Relaxed structures: Mn3Pt5

In Mn3Pt5, every Mn atom was replaced by Ti, V or Re. Each began in the structure of Mn3Pt5, and the atoms and the lattice relaxed within its symmetry.

Mn3Pt5 (P2/m), spin-polarized, relaxed in r2SCAN:
{"group": "P2/m", "cell": {"a": 5.489, "b": 3.951, "c": 5.494, "beta": 91.29}, "sites": [["Mn", "1a", 0, 0, 0], ["Mn", "2n", 0.2615, 0.5, 0.7398], ["Pt", "1c", 0, 0, 0.5], ["Pt", "1d", 0.5, 0, 0], ["Pt", "1g", 0.5, 0, 0.5], ["Pt", "2n", 0.2352, 0.5, 0.2362]]}

Ti3Pt5 (P2/m), spin-polarized, relaxed in r2SCAN:
{"group": "P2/m", "cell": {"a": 5.561, "b": 3.942, "c": 5.565, "beta": 90.79}, "sites": [["Pt", "1c", 0, 0, 0.5], ["Pt", "1d", 0.5, 0, 0], ["Pt", "1g", 0.5, 0, 0.5], ["Pt", "2n", 0.2335, 0.5, 0.234], ["Ti", "1a", 0, 0, 0], ["Ti", "2n", 0.2666, 0.5, 0.7337]]}

Ti3Pt5 (P2/m), spin-polarized, relaxed in PBEsol:
{"group": "P2/m", "cell": {"a": 5.527, "b": 3.917, "c": 5.528, "beta": 90.73}, "sites": [["Pt", "1c", 0, 0, 0.5], ["Pt", "1d", 0.5, 0, 0], ["Pt", "1g", 0.5, 0, 0.5], ["Pt", "2n", 0.2338, 0.5, 0.234], ["Ti", "1a", 0, 0, 0], ["Ti", "2n", 0.2662, 0.5, 0.734]]}

V3Pt5 (Cmmm), relaxed in PBEsol:
{"group": "Cmmm", "cell": {"a": 7.628, "b": 7.807, "c": 3.793}, "sites": [["Pt", "2b", 0, 0.5, 0], ["Pt", "4e", 0.25, 0.25, 0], ["Pt", "4j", 0, 0.2356, 0.5], ["V", "2a", 0, 0, 0], ["V", "4h", 0.244, 0, 0.5]]}

Re3Pt5 (Cmmm), relaxed in PBEsol:
{"group": "Cmmm", "cell": {"a": 7.719, "b": 7.954, "c": 3.839}, "sites": [["Pt", "2b", 0, 0.5, 0], ["Pt", "4e", 0.25, 0.25, 0], ["Pt", "4j", 0, 0.2432, 0.5], ["Re", "2a", 0, 0, 0], ["Re", "4h", 0.2439, 0, 0.5]]}

V3Pt5 (P2/m), held on the lattice of Mn3Pt5, relaxed in r2SCAN:
{"group": "P2/m", "cell": {"a": 5.489, "b": 3.952, "c": 5.493, "beta": 91.34}, "sites": [["Pt", "1c", 0, 0, 0.5], ["Pt", "1d", 0.5, 0, 0], ["Pt", "1g", 0.5, 0, 0.5], ["Pt", "2n", 0.2349, 0.5, 0.2349], ["V", "1a", 0, 0, 0], ["V", "2n", 0.2441, 0.5, 0.7559]]}

V3Pt5 (P2/m), held on the lattice of Mn3Pt5, relaxed in PBEsol:
{"group": "P2/m", "cell": {"a": 5.425, "b": 3.857, "c": 5.437, "beta": 90.99}, "sites": [["Pt", "1c", 0, 0, 0.5], ["Pt", "1d", 0.5, 0, 0], ["Pt", "1g", 0.5, 0, 0.5], ["Pt", "2n", 0.2366, 0.5, 0.2364], ["V", "1a", 0, 0, 0], ["V", "2n", 0.2443, 0.5, 0.7558]]}
